Crystal record: CaTaNO2 (P4/mmm)

This crystal was modelled from BaTaNO2 (P4/mmm) by replacing Ba by Ca.

We optimised the atoms and lattice with plane-wave r2SCAN in VASP, keeping the symmetry. We then ran G0W0@PBE (VASP) on the result. For comparison we relaxed it with PBEsol (VASP) and the machine-learned potential SevenNet-l3i5.

Computing times, on virtual CPUs of a shared Intel Xeon server
Method | k-points | One run
r2SCAN (VASP) | 6×6×6 | not given
PBEsol (VASP) | 6×6×6 | not given
SCAN (GPAW) | 6×6×6 | 1.8 min on 4 CPUs
HSE06@PBE (GPAW) | 3×3×3 | 25 s on 2 CPUs
G0W0@PBE (VASP) | 3×3×3 | not given
SevenNet-l3i5 | n/a | under 1 s on 1 CPU
One run is the wall time to compute the 5-atom cell from scratch, at fixed geometry with those k-points, plus any analysis of its bands, orbitals and charges, which differs between methods.

A machine-learned potential finds that this structure, once disturbed, distorts and gains at least 85 meV per atom. The G0W0@PBE gap is rough, as its k-mesh is coarse.

Property | r2SCAN | G0W0@PBE | PBEsol | SevenNet-l3i5
Band gap (eV) | 0.86 | 1.21 | 0.35 | n/a
Formation energy (eV/atom) | −2.559 | n/a | −2.381 | −2.279
Volume per atom (Å³) | 12.81 | n/a | 12.73 | 13.08
Bulk modulus (GPa) | 218 | n/a | 213 | 201
Harmonic-mean electron mass (m_e) | 0.396 | n/a | 0.356 | n/a
Harmonic-mean hole mass (m_e) | 0.31 | n/a | 0.26 | n/a

In r2SCAN the gap is direct; the valence edge is mainly N p; the conduction edge is mainly Ta d. The hybrid HSE06@PBE in the program GPAW disagrees on the band gap, giving 1.87 eV.

A sample of this composition has been made, with a cell that fits Pnma (quoted by Xu et al., 2020).

At 0 K, PBEsol finds it unstable, with imaginary vibration at the zone centre (down to 288i cm⁻¹).

The crystal is tetragonal (P4/mmm). Its primitive cell in extended XYZ format, in Å:
5
Lattice="3.9691 0 0 0 3.9691 0 0 0 4.0671" pbc="T T T"
N 1.985 1.985 0
O 1.985 0 2.034
O 0 1.985 2.034
Ca 0 0 0
Ta 1.985 1.985 2.034

Ta has 2 N at 2.03 and 4 O at 1.98 Å.